Ti3Mo3C2P4 (P-3m1)

This crystal was modelled from Hf3Mo3C2N4 (P-3m1; itself made from MoN by substitution) by replacing Hf by Ti, then replacing N by P.

Method
Structure relaxed by r2SCAN in our DFT code. Relaxed separately: PBEsol (our DFT code) and the machine-learned potential PET-OMAD-S.

Computing times, on virtual CPUs of a shared Intel Xeon (Granite Rapids) server
Method | k-points | One run
r2SCAN (our DFT code) | 12×12×2 | 88 s on 1 CPU
r2SCAN (VASP) | 12×12×2 | not given
PBEsol (our DFT code) | 12×12×2 | 49 s on 1 CPU
r2SCAN (our DFT code, second run) | 12×12×2 | 32 s on 1 CPU
PET-OMAD-S | n/a | under 1 s on 1 CPU
One run is the wall time to compute the 12-atom cell from scratch, at fixed geometry with those k-points, plus any analysis of its bands, orbitals and charges, which differs between methods.

The density of states is a broadened average over interpolated bands, and can be 20% or more from the value at the Fermi level itself. The formation energy's elemental references include diamond-cubic C and orthorhombic P.

Structure
The crystal is trigonal (P-3m1). Its primitive cell in fractional coordinates:
a, b, c = 3.168, 3.168, 18.408 Å; α, β, γ = 90°, 90°, 120°
C 0.6667 0.3333 0.4258
C 0.3333 0.6667 0.5742
P 0.6667 0.3333 0.7358
P 0.3333 0.6667 0.912
P 0.6667 0.3333 0.088
P 0.3333 0.6667 0.2642
Mo 0 0 0.824
Mo 0 0 0
Mo 0 0 0.176
Ti 0 0 0.6398
Ti 0 0 0.3602
Ti 0 0 0.5

Stability
At 0 K, PBEsol finds no imaginary vibration at the zone centre.

Properties
Property | Method and value
Formation energy (eV/atom) | r2SCAN gives −0.693, PBEsol gives −0.686
Volume per atom (Å³) | r2SCAN gives 13.34, PBEsol gives 13.01, PET-OMAD-S gives 12.96
Bulk modulus (GPa) | PBEsol gives 214, PET-OMAD-S gives 207
Density of states within 0.4 eV of E_F (states/eV per atom) | r2SCAN gives 0.40, PBEsol gives 0.43
Shear modulus (GPa) | PBEsol gives 126, PET-OMAD-S gives 119
Debye temperature from elasticity (K) | PBEsol gives 635, PET-OMAD-S gives 619

It has no band gap in r2SCAN, and the states at the Fermi level are mainly Mo d and Ti d.